Monoclinic CoCdSb4 from first principles

CoCdSb4 was derived from NiCdSb4 (P21/c; itself made from AuSb2 by substitution) by replacing Ni by Co.

Method
PBE: plane-wave DFT (VASP), gave the structure
SevenNet-l3i5: machine-learned potential, relaxed for itself

Computing times, on virtual CPUs of a shared server
Method | k-points | One run
PBE (VASP) | 5×5×5 | 1.9 min on 4 CPUs
TPSS (VASP) | 5×5×5 | 5.5 min on 6 CPUs
SevenNet-l3i5 | n/a | under 1 s on 1 CPU
One run is the wall time to compute the 12-atom cell from scratch, at fixed geometry with those k-points, plus any analysis of its bands, orbitals and charges, which differs between methods.

The density of states is a broadened average over interpolated bands, and can be 20% or more from the value at the Fermi level itself. The properties listed below are for a state with no moment on Co.

Properties
Formation energy (eV/atom): PBE gives 0.022, SevenNet-l3i5 gives −0.069
Volume per atom (Å³): PBE gives 24.44, SevenNet-l3i5 gives 24.43
Bulk modulus (GPa): SevenNet-l3i5 gives 64
Density of states within 0.4 eV of E_F (states/eV per atom): PBE gives 0.66
Shear modulus (GPa): SevenNet-l3i5 gives 15

It has no band gap in PBE, and the states at the Fermi level are mainly Co d and Sb p.

Stability
At 0 K, local-orbital WC in the program SIESTA finds no imaginary vibration at the zone centre. In PBE it is unstable against its elements.

Structure
data_CoCdSb4
_symmetry_space_group_name_H-M 'P21/c'
_symmetry_Int_Tables_number 14
_cell_length_a 6.742
_cell_length_b 6.61
_cell_length_c 6.58
_cell_angle_alpha 90
_cell_angle_beta 90.15
_cell_angle_gamma 90
loop_
_atom_site_label
_atom_site_fract_x
_atom_site_fract_y
_atom_site_fract_z
Co1 0.5 0 0.5
Cd1 0 0 0
Sb1 0.4098 0.3546 0.3553
Sb2 0.8409 0.3906 0.1016